Computed properties of Zr2TaNb2N5 (Imm2)

The starting structure is that of NbN (Fm-3m), with 2/5 of the Nb replaced by Zr and 1/5 of the Nb replaced by Ta in one ordered arrangement.

How was it computed?
VASP relaxed the cell in r2SCAN, with PBE PAW potentials (N, Zr_sv, Nb_sv, Ta_pv), a 520 eV cutoff, Gaussian smearing of 0.1 eV. A copy was also relaxed with PBE (VASP).

Computing times, on virtual CPUs of a shared server
Method | k-points | One run
r2SCAN (VASP) | 10×10×10 | not given
r2SCAN (GPAW) | 10×10×10 | 77 min on 8 CPUs
PBE (VASP) | 10×10×10 | not given
One run is the wall time to compute the 10-atom cell from scratch, at fixed geometry with those k-points, plus any analysis of its bands, orbitals and charges, which differs between methods.

A machine-learned potential finds that this structure, once disturbed, distorts and gains at least 14 meV per atom. The density of states is a broadened average over interpolated bands, and can be 20% or more from the value at the Fermi level itself. The k-mesh alone can make changes of about 3% in the density of states, so its trend here is hardly resolved.

Where are the atoms?
The crystal is orthorhombic (Imm2). Its primitive cell in JSON:
{"lattice_angstrom": [[3.1616, 0.0, 0.0], [0.0, 0.0, -4.4539], [-1.5808, 7.9854, 2.227]], "species": ["N", "N", "N", "N", "N", "Zr", "Zr", "Nb", "Nb", "Ta"], "fractional": [[0.9932, 0.9932, 0.9864], [0.6015, 0.6015, 0.2029], [0.2017, 0.2017, 0.4034], [0.8007, 0.8007, 0.6014], [0.4024, 0.4024, 0.8047], [0.0027, 0.5027, 0.0054], [0.2002, 0.7002, 0.4003], [0.5983, 0.0983, 0.1967], [0.8053, 0.3053, 0.6106], [0.3941, 0.8941, 0.7882]]}

What is known of its stability?
At 0 K, the machine-learned potential SevenNet-l3i5 finds it unstable, with imaginary vibration at the zone centre (down to 84i cm⁻¹).

What does the calculation predict?
Method | Formation energy (eV/atom) | Volume per atom (Å³) | Density of states at E_F (states/eV per atom)
r2SCAN | −1.464 | 11.24 | 0.38
PBE | −1.282 | 11.31 | 0.40

It has no band gap in r2SCAN.